Trigonal V3S2Se4 from first principles

This crystal was modelled from Mo3S2Se4 (P3m1) by replacing Mo by V.

r2SCAN+D3(BJ): meta-GGA DFT (VASP), gave the structure
rev-vdW-DF2: plane-wave DFT (VASP), relaxed for itself
PBEsol+SOC: plane-wave DFT (VASP), at the r2SCAN+D3(BJ) geometry

Computing times, on virtual CPUs of a shared AMD EPYC server
Method | k-points | One run
r2SCAN+D3(BJ) (VASP) | 10×10×2 | not given
r2SCAN+D3(BJ) (GPAW) | 10×10×2 | 5.2 min on 8 CPUs
rev-vdW-DF2 (VASP) | 10×10×2 | not given
PBEsol+SOC (VASP) | 10×10×2 | not given
r2SCAN (GPAW) | 10×10×2 | 13 min on 6 CPUs
PBEsol+DMFT (w2dynamics) | 12×12×2 | not given
One run is the wall time to compute the 9-atom cell from scratch, at fixed geometry with those k-points, plus any analysis of its bands, orbitals and charges, which differs between methods. DMFT's k-points and times are for primitive cells, which can have fewer atoms, and one run covers its bands and all the iterations of its loop.

A machine-learned potential finds that this structure, once disturbed, distorts and gains at least 12 meV per atom. r2SCAN+D3(BJ) tends to overstate a metal's moments. The formation energy's elemental references include the S8 molecule. The density of states is a broadened average over interpolated bands, and can be 20% or more from the value at the Fermi level itself. The spins were started parallel, and another order may lie lower.

Property | r2SCAN+D3(BJ) | rev-vdW-DF2 | PBEsol+SOC
Formation energy (eV/atom) | −0.904 | −0.804 | n/a
Spin moment per atom (μB) | 0.33 | 0.26 | 0.27
Volume per atom (Å³) | 19.90 | 19.48 | n/a
Density of states at E_F (states/eV per atom) | 0.12 | 0.53 | 0.50

It has no band gap in r2SCAN+D3(BJ), and the states at the Fermi level are mainly V d. All-electron LDA (VWN) in the program FLEUR disagrees on the density of states at E_F, giving 0.77 states/eV per atom. LDA in the program Quantum ESPRESSO disagrees on the density of states at E_F, giving 0.76 states/eV per atom. The hybrid HSE06+D3(BJ) in the program VASP has no result, as it failed a test of convergence. Dynamical mean-field theory (PBEsol+DMFT in w2dynamics; U = 4.9 eV and J = 0.64 eV on V d; a static U of 3 eV on S p and 3 eV on Se p) describes the paramagnet at 600 K. Such results depend on U and J, and some true Mott insulators stay metals. The paramagnet is a metal whose quasiparticles are damped, so its mass enhancement is rough. It has a mass enhancement of 1.6 and no large unscreened d moment.

Trigonal, P3m1 (No. 156), with a = 3.275 Å, c = 19.287 Å
S 1b (1/3, 2/3, 0.2710), 1b (1/3, 2/3, 0.4218)
Se 1a (0, 0, 0.5842), 1a (0, 0, 0.7496), 1b (1/3, 2/3, 0.0814), 1b (1/3, 2/3, 0.9159)
V 1a (0, 0, 0.9986), 1a (0, 0, 0.3464), 1b (1/3, 2/3, 0.6669)